Relaxed structures: MgNiZn

Hydrostatic pressure was applied to MgNiZn. The atoms and the lattice relaxed at each pressure.

MgNiZn (Imma), at 3 GPa, relaxed in PBEsol (VASP):
{"group": "Imma", "cell": {"a": 4.867, "b": 5.021, "c": 6.717}, "sites": [["Mg", "4e", 0, 0.25, 0.1334], ["Ni", "4b", 0, 0, 0.5], ["Zn", "4d", 0.25, 0.25, 0.75]]}

MgNiZn (Imma), at 6 GPa, relaxed in PBEsol (VASP):
{"group": "Imma", "cell": {"a": 4.826, "b": 4.981, "c": 6.67}, "sites": [["Mg", "4e", 0, 0.25, 0.133], ["Ni", "4b", 0, 0, 0.5], ["Zn", "4d", 0.25, 0.25, 0.75]]}

MgNiZn (Imma), at 9 GPa, relaxed in PBEsol (VASP):
{"group": "Imma", "cell": {"a": 4.79, "b": 4.944, "c": 6.626}, "sites": [["Mg", "4e", 0, 0.25, 0.1327], ["Ni", "4b", 0, 0, 0.5], ["Zn", "4d", 0.25, 0.25, 0.75]]}

MgNiZn (Imma), at 12 GPa, relaxed in PBEsol (VASP):
{"group": "Imma", "cell": {"a": 4.757, "b": 4.911, "c": 6.587}, "sites": [["Mg", "4e", 0, 0.25, 0.1325], ["Ni", "4b", 0, 0, 0.5], ["Zn", "4d", 0.25, 0.25, 0.75]]}
